Relaxed structures: Hf3Ti2Ga3

Biaxial strain was applied to Hf3Ti2Ga3 in the (0001) plane. Positive strain is tensile. Indices refer to the conventional cell of the ordered crystal (P63/mcm). The atoms and the rest of the lattice relaxed, so that the only stress is the imposed one.

Hf3Ti2Ga3 (P63/mcm), relaxed in r2SCAN (VASP):
{"group": "P6_3/mcm", "cell": {"a": 7.822, "c": 5.443}, "sites": [["Ga", "6g", 0, 0.3987, 0.75], ["Hf", "6g", 0, 0.2429, 0.25], ["Ti", "4d", "1/3", "2/3", 0]]}

Hf3Ti2Ga3 (P63/mcm), relaxed in LDA (VASP):
{"group": "P6_3/mcm", "cell": {"a": 7.721, "c": 5.3}, "sites": [["Ga", "6g", 0, 0.4012, 0.75], ["Hf", "6g", 0, 0.2408, 0.25], ["Ti", "4d", "1/3", "2/3", 0]]}

Hf3Ti2Ga3 (P63/mcm), -1.2% biaxial strain in the (0001) plane, relaxed in r2SCAN (VASP):
{"group": "P6_3/mcm", "cell": {"a": 7.728, "c": 5.474}, "sites": [["Ga", "6g", 0, 0.3996, 0.75], ["Hf", "6g", 0, 0.2426, 0.25], ["Ti", "4d", "1/3", "2/3", 0]]}

Hf3Ti2Ga3 (P63/mcm), -1.2% biaxial strain in the (0001) plane, relaxed in LDA (VASP):
{"group": "P6_3/mcm", "cell": {"a": 7.628, "c": 5.35}, "sites": [["Ga", "6g", 0, 0.4018, 0.75], ["Hf", "6g", 0, 0.2404, 0.25], ["Ti", "4d", "1/3", "2/3", 0]]}

Hf3Ti2Ga3 (P63/mcm), +1.2% biaxial strain in the (0001) plane, relaxed in r2SCAN (VASP):
{"group": "P6_3/mcm", "cell": {"a": 7.916, "c": 5.411}, "sites": [["Ga", "6g", 0, 0.3981, 0.75], ["Hf", "6g", 0, 0.2429, 0.25], ["Ti", "4d", "1/3", "2/3", 0]]}

Hf3Ti2Ga3 (P63/mcm), +1.2% biaxial strain in the (0001) plane, relaxed in LDA (VASP):
{"group": "P6_3/mcm", "cell": {"a": 7.813, "c": 5.231}, "sites": [["Ga", "6g", 0, 0.4006, 0.75], ["Hf", "6g", 0, 0.2413, 0.25], ["Ti", "4d", "1/3", "2/3", 0]]}

Hf3Ti2Ga3 (P63/mcm), +2.4% biaxial strain in the (0001) plane, relaxed in r2SCAN (VASP):
{"group": "P6_3/mcm", "cell": {"a": 8.01, "c": 5.378}, "sites": [["Ga", "6g", 0, 0.3975, 0.75], ["Hf", "6g", 0, 0.2429, 0.25], ["Ti", "4d", "1/3", "2/3", 0]]}

Hf3Ti2Ga3 (P63/mcm), +2.4% biaxial strain in the (0001) plane, relaxed in LDA (VASP):
{"group": "P6_3/mcm", "cell": {"a": 7.905, "c": 5.164}, "sites": [["Ga", "6g", 0, 0.4, 0.75], ["Hf", "6g", 0, 0.2417, 0.25], ["Ti", "4d", "1/3", "2/3", 0]]}

Hf3Ti2Ga3 (P63/mcm), +2.4% biaxial strain in the (0001) plane, other dimensions held, relaxed in r2SCAN (VASP):
{"group": "P6_3/mcm", "cell": {"a": 8.01, "c": 5.442}, "sites": [["Ga", "6g", 0, 0.3972, 0.75], ["Hf", "6g", 0, 0.2435, 0.25], ["Ti", "4d", "1/3", "2/3", 0]]}

Hf3Ti2Ga3 (P63/mcm), +2.4% biaxial strain in the (0001) plane, other dimensions held, relaxed in LDA (VASP):
{"group": "P6_3/mcm", "cell": {"a": 7.905, "c": 5.3}, "sites": [["Ga", "6g", 0, 0.3994, 0.75], ["Hf", "6g", 0, 0.2422, 0.25], ["Ti", "4d", "1/3", "2/3", 0]]}
